Computed properties of Ag4CoAl5 (P4/mmm)

This crystal was built from Ir4CoAl5 (P4/mmm) by replacing Ir by Cu, then replacing Cu by Ag.

How was it computed?
VASP relaxed the cell in r2SCAN, with PBE PAW potentials (Al, Co, Ag), a 500 eV cutoff, Gaussian smearing of 0.1 eV. A copy was also relaxed with PBEsol (VASP) and the machine-learned potential MACE-MPA-0.

Computing times, on virtual CPUs of a shared AMD EPYC server
Method | k-points | One run
r2SCAN (VASP) | 12×12×3 | not given
r2SCAN (GPAW) | 12×12×3 | 10 min on 8 CPUs
PBEsol (VASP) | 12×12×3 | not given
rMS-RPBEl (VASP) | 12×12×3 | not given
MACE-MPA-0 | n/a | under 1 s on 1 CPU
PBEsol+DMFT (w2dynamics) | 12×12×2 | not given
One run is the wall time to compute the 10-atom cell from scratch, at fixed geometry with those k-points, plus any analysis of its bands, orbitals and charges, which differs between methods. DMFT's k-points and times are for primitive cells, which can have fewer atoms, and one run covers its bands and all the iterations of its loop.

The cell's proportions changed by 25% as it relaxed. r2SCAN tends to overstate a metal's moments. The density of states is a broadened average over interpolated bands, and can be 20% or more from the value at the Fermi level itself. The spins were started parallel, and another order may lie lower.

What does the calculation predict?
Property | Method and value
Formation energy (eV/atom) | r2SCAN gives −0.109, PBEsol gives −0.165, MACE-MPA-0 gives −0.139
Spin moment per atom (μB) | r2SCAN gives 0.09, PBEsol gives 0.06
Volume per atom (Å³) | r2SCAN gives 15.33, PBEsol gives 15.12, MACE-MPA-0 gives 15.55
Bulk modulus (GPa) | MACE-MPA-0 gives 93
Density of states at E_F (states/eV per atom) | r2SCAN gives 0.27, PBEsol gives 0.35

It has no band gap in r2SCAN. The force field EAM has no result, as it relaxes the crystal to another structure. Dynamical mean-field theory (PBEsol+DMFT in w2dynamics; U = 7.3 eV and J = 0.88 eV on Co d) describes the paramagnet at 600 K. Such results depend on U and J. The paramagnet is a Fermi liquid. It has a mass enhancement of 1.3 and no large unscreened d moment.

What is known of its stability?
At 0 K, MACE-MPA-0 finds no imaginary vibration in a supercell of 40 atoms.

Where are the atoms?
{"space_group": "P4/mmm (No. 123)", "abc_angstrom": [2.914, 2.914, 18.057], "angles": [90, 90, 90], "sites": [["Al", "1d", 0.5, 0.5, 0.5], ["Al", "2h", 0.5, 0.5, 0.0744], ["Al", "2h", 0.5, 0.5, 0.2845], ["Co", "1a", 0, 0, 0], ["Ag", "2g", 0, 0, 0.1786], ["Ag", "2g", 0, 0, 0.3903]]}